Cs2Ca2AsP (P4mm)

Cs2Ca2AsP was built from Cs2Ca2AsSb (P4mm) by replacing Sb by P.

The geometry is from r2SCAN (VASP, 450 eV cutoff) under symmetry constraints. Single-point runs followed with the hybrid HSE06 (VASP).

Computing times, on virtual CPUs of a shared Intel Xeon server
Method | k-points | One run
r2SCAN (VASP) | 5×5×3 | 1.9 min on 1 CPU
mBEEF (VASP) | 5×5×3 | 2.1 min on 1 CPU
DD-r2SCANH (VASP) | 3×3×2 | 3.1 min on 1 CPU
HSE06 (VASP) | 3×3×2 | 3.2 min on 1 CPU
One run is the wall time to compute the 6-atom cell from scratch, at fixed geometry with those k-points, plus any analysis of its bands, orbitals and charges, which differs between methods. One run of DD-r2SCANH (VASP) leaves out the run for its permittivity.

The formation energy's elemental references include orthorhombic P. For the thermal conductivity, force constants were fitted to randomly displaced supercells, with k-meshes of their own, for the phonons' Boltzmann equation with three-phonon, four-phonon and isotope scattering. The crystal is perfect, ordered and at its 0 K volume, and conduction and scattering by electrons are left out. With r2SCAN or PBEsol, half of about 90 measured crystals came within a fifth and nine in ten within a factor of 2, not counting the softest and most anharmonic, for which no value is given. Heat that tunnels between modes is added, by Wigner's formula. Where no program gave Born charges under r2SCAN, PBEsol's were used, which in eleven tests changed a value by up to 4%. A random alloy can conduct several times less than an ordered one, and tens of times less if its masses differ widely. A learned potential lacks long-range dipole forces, and is typically 10 to 25% from DFT.

The crystal is tetragonal (P4mm). Its primitive cell in extended XYZ format, in Å:
6
Lattice="5.1373 0 0 0 5.1373 0 0 0 8.2141" pbc="T T T"
Ca 2.569 0 5.195
Ca 0 2.569 5.195
As 2.569 2.569 6.685
P 0 0 3.824
Cs 0 0 0.091
Cs 2.569 2.569 2.167

At 0 K, r2SCAN finds no imaginary vibration at the zone centre.

Band gap (eV): r2SCAN gives 1.94, HSE06 gives 2.31
Formation energy (eV/atom): r2SCAN gives −1.020
Volume per atom (Å³): r2SCAN gives 36.13
Mean lattice thermal conductivity at 300 K (W/(m K)): r2SCAN gives 1.45

In r2SCAN the gap is indirect; the valence edge is mainly As p; the conduction edge is mainly Cs d and Ca d. PBEsol+D3(BJ) in the program GPAW disagrees on the volume per atom, giving 32.74 Å³.